Computed properties of CoPt2Ni9 (Cmmm)

CoPt2Ni9 was derived from FePt2Ni9 (Cmmm; itself made from PtNi3 by substitution) by replacing Fe by Co.

The geometry is from PBE (VASP, 500 eV cutoff) under symmetry constraints. Values from the machine-learned potential PET-OMat-S follow a separate relaxation.

Computing times, on virtual CPUs of a shared server
Method | k-points | One run
PBE (VASP) | 6×6×8 | 3.9 min on 16 CPUs
PET-OMat-S | n/a | under 1 s on 1 CPU
One run is the wall time to compute the 12-atom cell from scratch, at fixed geometry with those k-points, plus any analysis of its bands, orbitals and charges, which differs between methods.

The density of states is a broadened average over interpolated bands, and can be 20% or more from the value at the Fermi level itself. The spins were started parallel, and another order may lie lower.

data_CoPt2Ni9
_symmetry_space_group_name_H-M 'Cmmm'
_symmetry_Int_Tables_number 65
_cell_length_a 5.12
_cell_length_b 15.352
_cell_length_c 3.601
_cell_angle_alpha 90
_cell_angle_beta 90
_cell_angle_gamma 90
loop_
_atom_site_label
_atom_site_fract_x
_atom_site_fract_y
_atom_site_fract_z
Co1 0 0 0
Ni1 0.2415 0.0795 0.5
Ni2 0 0.5 0
Ni3 0 0.1624 0
Ni4 0.25 0.25 0.5
Pt1 0 0.3339 0

Formation energy (eV/atom): PBE gives −0.042, PET-OMat-S gives −0.042
Spin moment per atom (μB): PBE gives 0.72
Volume per atom (Å³): PBE gives 11.79, PET-OMat-S gives 11.69
Bulk modulus (GPa): PET-OMat-S gives 203
Density of states within 0.4 eV of E_F (states/eV per atom): PBE gives 1.46

It has no band gap in PBE, and the states at the Fermi level are mainly Ni d.

At 0 K, PET-OMat-S finds no imaginary vibration in a supercell of 24 atoms.